Rb2KFe3O6 (P-1)

The starting structure is that of RbMnO2 (P-1), with Mn replaced by Fe, and the Rb on one of its sites replaced by K.

VASP relaxed the atoms and the lattice in PBE+U, with PBE PAW potentials (O, K_sv, Fe_pv, Rb_sv), a 520 eV cutoff, Gaussian smearing of 0.05 eV, U = 5.3 eV on Fe d and 4×3×3 k-points along the computed cell's own vectors. r2SCAN was run once at that geometry, with no U, from the same starting spins. The spins are collinear and spin–orbit coupling is left out, so no moment has an orbital part. An atom's moment is the part within a sphere round it, so the atoms' moments needn't add up to the cell's. In a test, such moments on V to Ni lay typically 0.2 to 0.4 μB from measured ordered moments. In a test, a search of spin orders like the one below ended with antiparallel spins for three in four known antiferromagnets, and with parallel ones for seven in eight ferromagnets.

Computing times, on virtual CPUs of a shared Intel Xeon server
Method | k-points | Work | Runs | Total CPU time
PBE+U (VASP) | 4×3×3 | 1 cell of 24 atoms, relaxed | 7 | 5.1 h
r2SCAN (VASP) | 4×3×3 | 1 cell of 24 atoms, fixed geometry | 1 | 98 min
A total includes any relaxation, mostly from another method's geometry, and further runs for band edges, spin states, other properties or references, whose cells and meshes can differ.

The PBE+U formation energy is against the pure elements, each relaxed by the same method but with no U on Fe. It includes the fitted corrections of Wang et al. (2021) that the Materials Project uses: −0.687 eV for each O and −2.256 eV for each Fe. In a test on known compounds, such values lay typically 0.05 eV per atom from measured enthalpies, and over 0.18 in one case of ten. It doesn't show whether the crystal is stable against other compounds.

The crystal is triclinic, P-1 (No. 2), with a = 6.707 Å, b = 7.505 Å, c = 8.859 Å, α = 76.5°, β = 89.3°, γ = 80.1°. These and the sites are of the conventional cell, and the computed one has 24 atoms.

Element | Site | Position | Spin moment in PBE+U (μB) | Spin moment in r2SCAN (μB)
O | 2i | 0.2382, 0.7836, 0.3613 | 0.03 | 0.04
O | 2i | 0.7956, 0.2319, 0.3022 | 0.24 | 0.31
O | 2i | 0.2422, 0.7771, 0.0353 | 0.02 | 0.02
O | 2i | 0.3756, 0.3887, 0.6032 | 0.12 | 0.16
O | 2i | 0.6249, 0.6060, 0.0595 | 0.12 | 0.16
O | 2i | 0.3976, 0.3833, 0.2761 | 0.04 | 0.04
K | 2i | 0.1684, 0.1299, 0.5294 | 0.00 | 0.00
Fe | 2i | 0.4151, 0.6585, 0.2199 | −4.19 | −3.96
Fe | 2i | 0.6165, 0.3422, 0.4468 | 4.21 | 3.99
Fe | 2i | 0.6135, 0.3385, 0.1151 | 4.21 | 3.99
Rb | 2i | 0.1531, 0.1146, 0.1236 | 0.00 | 0.00
Rb | 2i | 0.0188, 0.4415, 0.7666 | 0.00 | 0.00

Property | Method and value
Net spin moment of the 24-atom cell | PBE+U gives 10.00 μB, r2SCAN gives 10.00 μB
Formation energy | PBE+U gives −1.646 eV/atom
Volume | PBE+U gives 17.79 Å³ per atom

In PBE+U the state given has antiparallel spins that don't cancel, and a gap at the computed k-points. Its spins started with sizes of 5 μB on Fe. The crystal was first relaxed from a start with parallel spins, and two other patterns of signs were then tried at that geometry. The lower lay 29 meV per atom of Fe below the first state, so it was relaxed in its turn and is the one given. The first had parallel spins, with a net moment of 30.00 μB for this cell. An order that wasn't tried may lie lower. The relaxation kept the symmetry of the atoms and their starting spins. Any distortions of under 0.02 Å were then averaged out.